Ca2MgCu4Ga3 (P-4m2)

Ca2MgCu4Ga3 was modelled from Ca2MgAu4Ga3 (P-4m2) by replacing Au by Cu.

Structure relaxed by r2SCAN in our DFT code. Also run on that structure: the hybrid HSE06 (our DFT code) and the hybrid HSE12+SOC (our DFT code). Relaxed separately: PBEsol (our DFT code).

Computing times, on virtual CPUs of a shared AMD EPYC server
Method | k-points | One run
r2SCAN (our DFT code) | 7×7×3 | 76 s on 1 CPU
r2SCAN (VASP) | 7×7×3 | not given
PBEsol (our DFT code) | 7×7×3 | 30 s on 1 CPU
rMS-RPBEl (VASP) | 7×7×3 | not given
r2SCAN+SOC (our DFT code) | 7×7×3 | 67 s on 2 CPUs
HSE06 (our DFT code) | 7×7×3 | 1.7 min on 6 CPUs
HSE12+SOC (our DFT code) | 7×7×3 | 5.8 min on 16 CPUs
One run is the wall time to compute the 10-atom cell from scratch, at fixed geometry with those k-points, plus any analysis of its bands, orbitals and charges, which differs between methods.

HSE06 tends to make a metal's bands too wide and its moments too large, so a GGA is often nearer to measurement. HSE12+SOC tends to make a metal's bands too wide and its moments too large, so a GGA is often nearer to measurement. HSE12 is a refit of the screened hybrid HSE06, with more exact exchange. The density of states is a broadened average over interpolated bands, and can be 20% or more from the value at the Fermi level itself.

Property | Method and value
Formation energy (eV/atom) | r2SCAN gives −0.286, PBEsol gives −0.270
Volume per atom (Å³) | r2SCAN gives 18.07, PBEsol gives 17.75
Bulk modulus (GPa) | PBEsol gives 72
Density of states at E_F (states/eV per atom) | r2SCAN gives 0.43, HSE06 gives 0.35, PBEsol gives 0.45, HSE12+SOC gives 0.32
Highest phonon at Γ (cm⁻¹) | PBEsol gives 267

It has no band gap in r2SCAN. It has none in HSE06 or HSE12+SOC either.

At 0 K, PBEsol finds no imaginary vibration at the zone centre.

data_Ca2MgCu4Ga3
_symmetry_space_group_name_H-M 'P-4m2'
_symmetry_Int_Tables_number 115
_cell_length_a 4.179
_cell_length_b 4.179
_cell_length_c 10.349
_cell_angle_alpha 90
_cell_angle_beta 90
_cell_angle_gamma 90
loop_
_atom_site_label
_atom_site_fract_x
_atom_site_fract_y
_atom_site_fract_z
Mg1 0 0 0
Ca1 0 0.5 0.2644
Ga1 0.5 0.5 0
Ga2 0.5 0 0.3787
Cu1 0.5 0.5 0.5
Cu2 0 0 0.5
Cu3 0.5 0 0.1456